Relaxed structures: Ba2BiTaO6

A uniaxial stress strained Ba2BiTaO6 along [001]. Positive strain is tensile. The atoms and the rest of the lattice relaxed, so that the only stress is the imposed one.

Ba2BiTaO6 (C2/m), relaxed in HSE06 (VASP):
{"group": "C2/m", "cell": {"a": 10.437, "b": 6.036, "c": 6.092, "beta": 125.26}, "sites": [["Ba", "4i", 0.2488, 0, 0.7435], ["Bi", "2a", 0, 0, 0], ["O", "4i", 0.2288, 0.5, 0.7946], ["O", "8j", 0.0357, 0.2677, 0.3081], ["Ta", "2d", 0, 0.5, 0.5]]}

Ba2BiTaO6 (C2/m), -0.75% uniaxial strain along [001], relaxed in HSE06 (VASP):
{"group": "C2/m", "cell": {"a": 10.422, "b": 6.057, "c": 6.047, "beta": 125.01}, "sites": [["Ba", "4i", 0.2493, 0, 0.7432], ["Bi", "2a", 0, 0, 0], ["O", "4i", 0.2287, 0.5, 0.7938], ["O", "8j", 0.0356, 0.2685, 0.307], ["Ta", "2d", 0, 0.5, 0.5]]}

Ba2BiTaO6 (C2/m), -0.75% uniaxial strain along [001], relaxed in PBEsol (VASP):
{"group": "C2/m", "cell": {"a": 10.376, "b": 6.032, "c": 6.043, "beta": 124.94}, "sites": [["Ba", "4i", 0.2488, 0, 0.7413], ["Bi", "2a", 0, 0, 0], ["O", "4i", 0.2285, 0.5, 0.8007], ["O", "8j", 0.0404, 0.2675, 0.3122], ["Ta", "2d", 0, 0.5, 0.5]]}

Ba2BiTaO6 (C2/m), -0.75% uniaxial strain along [001], relaxed in r2SCAN (VASP):
{"group": "C2/m", "cell": {"a": 10.452, "b": 6.07, "c": 6.069, "beta": 125.03}, "sites": [["Ba", "4i", 0.2492, 0, 0.7436], ["Bi", "2a", 0, 0, 0], ["O", "4i", 0.2288, 0.5, 0.7933], ["O", "8j", 0.0354, 0.2683, 0.3069], ["Ta", "2d", 0, 0.5, 0.5]]}

Ba2BiTaO6 (C2/m), -0.75% uniaxial strain along [001], relaxed in LDA (SIESTA):
{"group": "C2/m", "cell": {"a": 10.292, "b": 5.969, "c": 6.014, "beta": 124.93}, "sites": [["Ba", "4i", 0.2484, 0, 0.7413], ["Bi", "2a", 0, 0, 0], ["O", "4i", 0.2277, 0.5, 0.8007], ["O", "8j", 0.0414, 0.2675, 0.3145], ["Ta", "2d", 0, 0.5, 0.5]]}

Ba2BiTaO6 (C2/m), +0.75% uniaxial strain along [001], relaxed in HSE06 (VASP):
{"group": "C2/m", "cell": {"a": 10.452, "b": 6.016, "c": 6.138, "beta": 125.52}, "sites": [["Ba", "4i", 0.2483, 0, 0.7437], ["Bi", "2a", 0, 0, 0], ["O", "4i", 0.2289, 0.5, 0.7953], ["O", "8j", 0.0358, 0.267, 0.3092], ["Ta", "2d", 0, 0.5, 0.5]]}

Ba2BiTaO6 (C2/m), +0.75% uniaxial strain along [001], relaxed in PBEsol (VASP):
{"group": "C2/m", "cell": {"a": 10.405, "b": 5.989, "c": 6.135, "beta": 125.46}, "sites": [["Ba", "4i", 0.2482, 0, 0.7422], ["Bi", "2a", 0, 0, 0], ["O", "4i", 0.2287, 0.5, 0.8023], ["O", "8j", 0.0405, 0.2661, 0.3144], ["Ta", "2d", 0, 0.5, 0.5]]}

Ba2BiTaO6 (C2/m), +0.75% uniaxial strain along [001], relaxed in r2SCAN (VASP):
{"group": "C2/m", "cell": {"a": 10.482, "b": 6.029, "c": 6.161, "beta": 125.54}, "sites": [["Ba", "4i", 0.2485, 0, 0.7443], ["Bi", "2a", 0, 0, 0], ["O", "4i", 0.229, 0.5, 0.795], ["O", "8j", 0.0356, 0.2668, 0.3092], ["Ta", "2d", 0, 0.5, 0.5]]}

Ba2BiTaO6 (C2/m), +0.75% uniaxial strain along [001], relaxed in LDA (SIESTA):
{"group": "C2/m", "cell": {"a": 10.321, "b": 5.926, "c": 6.105, "beta": 125.45}, "sites": [["Ba", "4i", 0.248, 0, 0.7425], ["Bi", "2a", 0, 0, 0], ["O", "4i", 0.2279, 0.5, 0.8026], ["O", "8j", 0.0415, 0.266, 0.3167], ["Ta", "2d", 0, 0.5, 0.5]]}

Ba2BiTaO6 (C2/m), +1.5% uniaxial strain along [001], relaxed in HSE06 (VASP):
{"group": "C2/m", "cell": {"a": 10.468, "b": 5.997, "c": 6.184, "beta": 125.77}, "sites": [["Ba", "4i", 0.2477, 0, 0.7439], ["Bi", "2a", 0, 0, 0], ["O", "4i", 0.2291, 0.5, 0.7958], ["O", "8j", 0.0357, 0.2663, 0.3103], ["Ta", "2d", 0, 0.5, 0.5]]}

Ba2BiTaO6 (C2/m), +1.5% uniaxial strain along [001], relaxed in PBEsol (VASP):
{"group": "C2/m", "cell": {"a": 10.421, "b": 5.969, "c": 6.18, "beta": 125.71}, "sites": [["Ba", "4i", 0.2479, 0, 0.7426], ["Bi", "2a", 0, 0, 0], ["O", "4i", 0.2289, 0.5, 0.8029], ["O", "8j", 0.0405, 0.2653, 0.3154], ["Ta", "2d", 0, 0.5, 0.5]]}

Ba2BiTaO6 (C2/m), +1.5% uniaxial strain along [001], relaxed in r2SCAN (VASP):
{"group": "C2/m", "cell": {"a": 10.498, "b": 6.01, "c": 6.207, "beta": 125.79}, "sites": [["Ba", "4i", 0.248, 0, 0.7446], ["Bi", "2a", 0, 0, 0], ["O", "4i", 0.2291, 0.5, 0.7957], ["O", "8j", 0.0356, 0.2661, 0.3103], ["Ta", "2d", 0, 0.5, 0.5]]}

Ba2BiTaO6 (C2/m), +1.5% uniaxial strain along [001], relaxed in LDA (SIESTA):
{"group": "C2/m", "cell": {"a": 10.337, "b": 5.906, "c": 6.15, "beta": 125.71}, "sites": [["Ba", "4i", 0.2478, 0, 0.7431], ["Bi", "2a", 0, 0, 0], ["O", "4i", 0.228, 0.5, 0.8035], ["O", "8j", 0.0415, 0.2653, 0.3177], ["Ta", "2d", 0, 0.5, 0.5]]}

Ba2BiTaO6 (C2/m), +1.5% uniaxial strain along [001], other dimensions held, relaxed in HSE06 (VASP):
{"group": "C2/m", "cell": {"a": 10.488, "b": 6.036, "c": 6.184, "beta": 125.66}, "sites": [["Ba", "4i", 0.2478, 0, 0.7435], ["Bi", "2a", 0, 0, 0], ["O", "4i", 0.2289, 0.5, 0.7943], ["O", "8j", 0.0351, 0.2671, 0.3093], ["Ta", "2d", 0, 0.5, 0.5]]}

Ba2BiTaO6 (C2/m), +1.5% uniaxial strain along [001], other dimensions held, relaxed in PBEsol (VASP):
{"group": "C2/m", "cell": {"a": 10.442, "b": 6.01, "c": 6.18, "beta": 125.61}, "sites": [["Ba", "4i", 0.2478, 0, 0.742], ["Bi", "2a", 0, 0, 0], ["O", "4i", 0.2287, 0.5, 0.8015], ["O", "8j", 0.0399, 0.2661, 0.3146], ["Ta", "2d", 0, 0.5, 0.5]]}

Ba2BiTaO6 (C2/m), +1.5% uniaxial strain along [001], other dimensions held, relaxed in r2SCAN (VASP):
{"group": "C2/m", "cell": {"a": 10.52, "b": 6.05, "c": 6.207, "beta": 125.69}, "sites": [["Ba", "4i", 0.248, 0, 0.7442], ["Bi", "2a", 0, 0, 0], ["O", "4i", 0.2289, 0.5, 0.7942], ["O", "8j", 0.035, 0.2669, 0.3094], ["Ta", "2d", 0, 0.5, 0.5]]}

Ba2BiTaO6 (C2/m), +1.5% uniaxial strain along [001], other dimensions held, relaxed in LDA (SIESTA):
{"group": "C2/m", "cell": {"a": 10.359, "b": 5.948, "c": 6.15, "beta": 125.59}, "sites": [["Ba", "4i", 0.2476, 0, 0.7423], ["Bi", "2a", 0, 0, 0], ["O", "4i", 0.2278, 0.5, 0.8021], ["O", "8j", 0.041, 0.2661, 0.3169], ["Ta", "2d", 0, 0.5, 0.5]]}
